Relaxed structures: Cs2NaLaCl6

In Cs2NaLaCl6, one Cl atom in 18 was replaced by Br or Te. All runs used one cell of 30 atoms, in which the atoms and the lattice relaxed.

Br substituting for Cl in Cs2NaLaCl6 (Fm-3m), 1 in 18, relaxed in r2SCAN (VASP):
30
Lattice="0 5.4892 -5.4892 0 5.4892 5.4892 16.6307 0 5.4892" pbc="T T T"
Cl 5.589 5.489 -2.761
Cl 5.589 2.728 0
Na 0 5.489 0
Cl 2.771 5.489 0
La 5.555 5.489 0
Cl 8.326 5.489 0
Na 11.047 5.489 0
Cl 13.784 5.489 0
La 16.533 5.489 0
Cl 5.589 8.25 0
Cs 2.765 2.745 2.745
Cs 8.327 2.745 2.745
Cs 13.833 2.745 2.745
Cl 11.092 5.489 2.726
Cs 2.765 8.234 2.745
Cs 8.327 8.234 2.745
Cs 13.833 8.234 2.745
Cl 5.589 5.489 2.761
Cl 16.578 5.489 2.762
Cl 11.092 2.726 5.489
Cl 16.578 2.762 5.489
Br 2.819 5.489 5.489
Na 5.668 5.489 5.489
Cl 8.349 5.489 5.489
La 11.112 5.489 5.489
Cl 13.874 5.489 5.489
Cl 16.578 8.216 5.489
Cl 11.092 8.253 5.489
Cl 16.578 5.489 8.216
Cl 11.092 5.489 8.253

Te substituting for Cl in Cs2NaLaCl6 (Fm-3m), 1 in 18, spin-polarized, relaxed in r2SCAN (VASP):
30
Lattice="0 5.4961 -5.4961 0 5.4961 5.4961 16.9102 0 5.4961" pbc="T T T"
Cl 5.76 5.496 -2.758
Cl 5.76 2.738 0
Cl 2.853 5.496 0
La 5.672 5.496 0
Cl 8.455 5.496 0
Na 11.177 5.496 0
Cl 13.915 5.496 0
La 16.658 5.496 0
Cl 5.76 8.254 0
Cs 2.752 2.748 2.748
Cs 8.478 2.748 2.748
Cs 14.007 2.748 2.748
Cl 11.288 5.496 2.732
Cs 2.752 8.244 2.748
Cs 8.478 8.244 2.748
Cs 14.007 8.244 2.748
Cl 5.76 5.496 2.758
Cl 16.79 5.496 2.765
Cl 11.288 2.732 5.496
Cl 16.79 2.765 5.496
Te 2.93 5.496 5.496
Na 5.962 5.496 5.496
Cl 8.581 5.496 5.496
La 11.342 5.496 5.496
Cl 14.104 5.496 5.496
Na 16.907 5.496 5.496
Cl 16.79 8.227 5.496
Cl 11.288 8.261 5.496
Cl 16.79 5.496 8.227
Cl 11.288 5.496 8.261
